Relaxed structures: TiTcPdAl

Superlattices of TiTcPdAl and TiTcNiAl were built with (001) interfaces. Each has n planes of Pd and then n of Ni, and n was varied. Each stands free: its atoms and lattice relaxed, so the two kinds of layer share one in-plane lattice. The two pure crystals are given unstrained, in the same structure.

Ti2Tc2NiPdAl2 (P-4m2), 1 + 1 superlattice, relaxed in PBEsol (VASP):
{"group": "P-4m2", "cell": {"a": 4.265, "c": 6.033}, "sites": [["Al", "2g", 0, 0.5, 0.7548], ["Ni", "1b", 0.5, 0.5, 0], ["Pd", "1d", 0, 0, 0.5], ["Tc", "1a", 0, 0, 0], ["Tc", "1c", 0.5, 0.5, 0.5], ["Ti", "2g", 0, 0.5, 0.2442]]}

Ti2Tc2NiPdAl2 (P-4m2), 2 + 2 superlattice, relaxed in r2SCAN (VASP):
{"group": "P-4m2", "cell": {"a": 4.29, "c": 12.122}, "sites": [["Al", "1a", 0, 0, 0], ["Al", "1d", 0, 0, 0.5], ["Al", "2f", 0.5, 0.5, 0.2449], ["Ni", "2g", 0, 0.5, 0.8771], ["Pd", "2g", 0, 0.5, 0.3729], ["Tc", "2g", 0, 0.5, 0.1216], ["Tc", "2g", 0, 0.5, 0.6284], ["Ti", "1b", 0.5, 0.5, 0], ["Ti", "1c", 0.5, 0.5, 0.5], ["Ti", "2e", 0, 0, 0.2442]]}

Ti2Tc2NiPdAl2 (P-4m2), 2 + 2 superlattice, relaxed in PBEsol (VASP):
{"group": "P-4m2", "cell": {"a": 4.267, "c": 12.054}, "sites": [["Al", "1a", 0, 0, 0], ["Al", "1d", 0, 0, 0.5], ["Al", "2f", 0.5, 0.5, 0.2449], ["Ni", "2g", 0, 0.5, 0.8772], ["Pd", "2g", 0, 0.5, 0.3729], ["Tc", "2g", 0, 0.5, 0.1217], ["Tc", "2g", 0, 0.5, 0.6283], ["Ti", "1b", 0.5, 0.5, 0], ["Ti", "1c", 0.5, 0.5, 0.5], ["Ti", "2e", 0, 0, 0.244]]}
